Relaxed structures: GaSiTaO6

In GaSiTaO6 at 7.5 GPa, every Si atom was replaced by Ge, Zr or Hf. Each began in the structure of GaSiTaO6, and the atoms and the lattice relaxed at 7.5 GPa within its symmetry.

GaGeTaO6 (P42nm), at 7.5 GPa, relaxed in PBE (VASP):
{"group": "P4_2nm", "cell": {"a": 4.57, "c": 8.945}, "sites": [["Ga", "2a", 0, 0, 0.6686], ["Ge", "2a", 0, 0, 0.9992], ["O", "4c", 0.1919, 0.8081, 0.8393], ["O", "4c", 0.1931, 0.8069, 0.1611], ["O", "4c", 0.2056, 0.7944, 0.4976], ["Ta", "2a", 0, 0, 0.3362]]}

GaHfTaO6 (P42nm), at 7.5 GPa, relaxed in PBE (VASP):
{"group": "P4_2nm", "cell": {"a": 4.694, "c": 9.255}, "sites": [["Ga", "2a", 0, 0, 0.6666], ["Hf", "2a", 0, 0, 0.9981], ["O", "4c", 0.1905, 0.8095, 0.4999], ["O", "4c", 0.1991, 0.8009, 0.1734], ["O", "4c", 0.2, 0.8, 0.8283], ["Ta", "2a", 0, 0, 0.3321]]}
